Relaxed structures: La5Ru2Sn

In La5Ru2Sn, one La atom in 20 (4-fold site) was replaced by Y, Zr or Nd. All runs used one cell of 32 atoms, in which the atoms and the lattice relaxed.

La5Ru2Sn (Fmmm), relaxed in PBEsol:
{"group": "Fmmm", "cell": {"a": 11.166, "b": 11.188, "c": 14.003}, "sites": [["La", "8e", 0.25, 0.25, 0], ["La", "16m", 0, 0.1613, 0.3683], ["La", "16n", 0.1617, 0, 0.1321], ["Ru", "8g", 0.1424, 0, 0.5], ["Ru", "8h", 0, 0.1417, 0], ["Sn", "8f", 0.25, 0.25, 0.25]]}

Y substituting for La (4-fold site) in La5Ru2Sn (Fmmm), 1 in 20, relaxed in PBEsol:
{"group": "C2/m", "cell": {"a": 11.168, "b": 13.948, "c": 11.191, "beta": 90.09}, "sites": [["La", "2b", 0, 0.5, 0], ["La", "2c", 0, 0, 0.5], ["La", "2d", 0, 0.5, 0.5], ["La", "8j", 0.0879, 0.1316, 0.2488], ["La", "8j", 0.0893, 0.3677, 0.7499], ["La", "8j", 0.2484, 0.1312, 0.912], ["La", "8j", 0.2499, 0.368, 0.4099], ["Ru", "4i", 0.106, 0.5, 0.2487], ["Ru", "4i", 0.1079, 0, 0.751], ["Ru", "4i", 0.2498, 0, 0.1087], ["Ru", "4i", 0.2498, 0, 0.394], ["Sn", "4g", 0, 0.2473, 0], ["Sn", "4h", 0, 0.2501, 0.5], ["Y", "2a", 0, 0, 0]]}

Zr substituting for La (4-fold site) in La5Ru2Sn (Fmmm), 1 in 20, relaxed in PBEsol:
{"group": "C2/m", "cell": {"a": 11.132, "b": 13.977, "c": 11.148, "beta": 90.12}, "sites": [["La", "2b", 0, 0.5, 0], ["La", "2c", 0, 0, 0.5], ["La", "2d", 0, 0.5, 0.5], ["La", "8j", 0.0862, 0.1329, 0.2477], ["La", "8j", 0.0904, 0.3685, 0.7499], ["La", "8j", 0.2466, 0.1321, 0.9145], ["La", "8j", 0.25, 0.1317, 0.5914], ["Ru", "4i", 0.1025, 0, 0.7658], ["Ru", "4i", 0.105, 0.5, 0.2465], ["Ru", "4i", 0.235, 0, 0.104], ["Ru", "4i", 0.2483, 0, 0.3959], ["Sn", "4g", 0, 0.2475, 0], ["Sn", "4h", 0, 0.2503, 0.5], ["Zr", "2a", 0, 0, 0]]}
